Computed properties of Ca3Ag6Sn4Si2 (C2/m)

This crystal was modelled from CaAg2Si2 (I4/mmm) by replacing 66.7% of the Si by Sn in an ordered pattern.

Method
The geometry is from r2SCAN (our DFT code, 500 eV cutoff) under symmetry constraints. Values from PBEsol (our DFT code) and the machine-learned potential PET-MAD-S 1.6 follow a separate relaxation.

Computing times, on virtual CPUs of a shared AMD EPYC server
Method | k-points | One run
r2SCAN (our DFT code) | 7×7×7 | 2.4 min on 6 CPUs
r2SCAN (VASP) | 7×7×7 | not given
PBEsol (our DFT code) | 7×7×7 | 3 min on 2 CPUs
r2SCAN (our DFT code, second run) | 7×7×7 | 2.9 min on 2 CPUs
HISS (our DFT code) | 7×7×7 | 2.2 min on 16 CPUs
HSE06 (our DFT code) | 7×7×7 | 2.2 min on 16 CPUs
PET-MAD-S 1.6 | n/a | under 1 s on 1 CPU
One run is the wall time to compute the 15-atom cell from scratch, at fixed geometry with those k-points, plus any analysis of its bands, orbitals and charges, which differs between methods.

The density of states is a broadened average over interpolated bands, and can be 20% or more from the value at the Fermi level itself.

Structure
data_Ca3Ag6Sn4Si2
_symmetry_space_group_name_H-M 'C2/m'
_symmetry_Int_Tables_number 12
_cell_length_a 11.27
_cell_length_b 6.368
_cell_length_c 11.014
_cell_angle_alpha 90
_cell_angle_beta 120.46
_cell_angle_gamma 90
loop_
_atom_site_label
_atom_site_fract_x
_atom_site_fract_y
_atom_site_fract_z
Sn1 0.7195 0 0.164
Si1 0.0586 0 0.8427
Sn2 0.3775 0 0.5019
Ca1 0.3349 0 0.1645
Ca2 0 0 0.5
Ag1 0.1463 0.2315 0.3138
Ag2 0 0.2273 0

Properties
Property | Method and value
Formation energy (eV/atom) | r2SCAN gives −0.284, PBEsol gives −0.320, PET-MAD-S 1.6 gives −0.283
Volume per atom (Å³) | r2SCAN gives 22.71, PBEsol gives 22.10, PET-MAD-S 1.6 gives 22.69
Bulk modulus (GPa) | PET-MAD-S 1.6 gives 63
Density of states within 0.4 eV of E_F (states/eV per atom) | r2SCAN gives 0.32, PBEsol gives 0.33

It has no band gap in r2SCAN. It has none in HISS or HSE06 either.

Stability
At 0 K, PET-MAD-S 1.6 finds no imaginary vibration in a supercell of 60 atoms. Its r2SCAN energy of mixing from CaAg2Si2 and CaAg2Sn2 in the I4/mmm structure is +18 meV/atom.